Relaxed structures: In3GaPAs3

In In3GaPAs3, every P atom was replaced by N or Sb. Each began in the structure of In3GaPAs3, and the atoms and the lattice relaxed within its symmetry.

In3GaPAs3 (Pmm2), relaxed in r2SCAN (VASP):
{"group": "Pmm2", "cell": {"a": 4.191, "b": 4.204, "c": 11.931}, "sites": [["As", "1a", 0, 0, 0.9953], ["As", "1d", 0.5, 0.5, 0.2585], ["As", "1d", 0.5, 0.5, 0.7315], ["Ga", "1c", 0.5, 0, 0.6192], ["In", "1b", 0, 0.5, 0.3903], ["In", "1b", 0, 0.5, 0.864], ["In", "1c", 0.5, 0, 0.1273], ["P", "1a", 0, 0, 0.514]]}

In3GaPAs3 (Pmm2), relaxed in PBEsol (VASP):
{"group": "Pmm2", "cell": {"a": 4.178, "b": 4.198, "c": 11.897}, "sites": [["As", "1a", 0, 0, 0.9952], ["As", "1d", 0.5, 0.5, 0.2585], ["As", "1d", 0.5, 0.5, 0.7311], ["Ga", "1c", 0.5, 0, 0.6188], ["In", "1b", 0, 0.5, 0.3907], ["In", "1b", 0, 0.5, 0.8641], ["In", "1c", 0.5, 0, 0.1276], ["P", "1a", 0, 0, 0.5139]]}

In3GaPAs3 (Pmm2), relaxed in WC (SIESTA):
{"group": "Pmm2", "cell": {"a": 4.2, "b": 4.219, "c": 11.948}, "sites": [["As", "1a", 0, 0, 0.9954], ["As", "1d", 0.5, 0.5, 0.2583], ["As", "1d", 0.5, 0.5, 0.7316], ["Ga", "1c", 0.5, 0, 0.619], ["In", "1b", 0, 0.5, 0.3903], ["In", "1b", 0, 0.5, 0.8644], ["In", "1c", 0.5, 0, 0.1275], ["P", "1a", 0, 0, 0.5135]]}

In3GaNAs3 (Pmm2), relaxed in r2SCAN (VASP):
{"group": "Pmm2", "cell": {"a": 4.012, "b": 4.082, "c": 11.365}, "sites": [["As", "1a", 0, 0, 0.9934], ["As", "1d", 0.5, 0.5, 0.2788], ["As", "1d", 0.5, 0.5, 0.7075], ["Ga", "1c", 0.5, 0, 0.5894], ["In", "1b", 0, 0.5, 0.4244], ["In", "1b", 0, 0.5, 0.8526], ["In", "1c", 0.5, 0, 0.1392], ["N", "1a", 0, 0, 0.5148]]}

In3GaNAs3 (Pmm2), relaxed in PBEsol (VASP):
{"group": "Pmm2", "cell": {"a": 3.996, "b": 4.074, "c": 11.331}, "sites": [["As", "1a", 0, 0, 0.9931], ["As", "1d", 0.5, 0.5, 0.2791], ["As", "1d", 0.5, 0.5, 0.707], ["Ga", "1c", 0.5, 0, 0.5882], ["In", "1b", 0, 0.5, 0.4255], ["In", "1b", 0, 0.5, 0.8522], ["In", "1c", 0.5, 0, 0.1396], ["N", "1a", 0, 0, 0.5153]]}

In3GaNAs3 (Pmm2), relaxed in WC (SIESTA):
{"group": "Pmm2", "cell": {"a": 4.025, "b": 4.098, "c": 11.403}, "sites": [["As", "1a", 0, 0, 0.9934], ["As", "1d", 0.5, 0.5, 0.2782], ["As", "1d", 0.5, 0.5, 0.7084], ["Ga", "1c", 0.5, 0, 0.589], ["In", "1b", 0, 0.5, 0.4239], ["In", "1b", 0, 0.5, 0.8529], ["In", "1c", 0.5, 0, 0.1391], ["N", "1a", 0, 0, 0.5151]]}

In3GaSbAs3 (Pmm2), relaxed in r2SCAN (VASP):
{"group": "Pmm2", "cell": {"a": 4.31, "b": 4.335, "c": 12.26}, "sites": [["As", "1a", 0, 0, 0.0038], ["As", "1d", 0.5, 0.5, 0.2538], ["As", "1d", 0.5, 0.5, 0.7545], ["Ga", "1b", 0, 0.5, 0.3624], ["In", "1b", 0, 0.5, 0.88], ["In", "1c", 0.5, 0, 0.1289], ["In", "1c", 0.5, 0, 0.6306], ["Sb", "1a", 0, 0, 0.4861]]}

In3GaSbAs3 (Pmm2), relaxed in PBEsol (VASP):
{"group": "Pmm2", "cell": {"a": 4.298, "b": 4.323, "c": 12.203}, "sites": [["As", "1a", 0, 0, 0.0037], ["As", "1d", 0.5, 0.5, 0.254], ["As", "1d", 0.5, 0.5, 0.7543], ["Ga", "1b", 0, 0.5, 0.3625], ["In", "1b", 0, 0.5, 0.8799], ["In", "1c", 0.5, 0, 0.129], ["In", "1c", 0.5, 0, 0.6304], ["Sb", "1a", 0, 0, 0.4862]]}
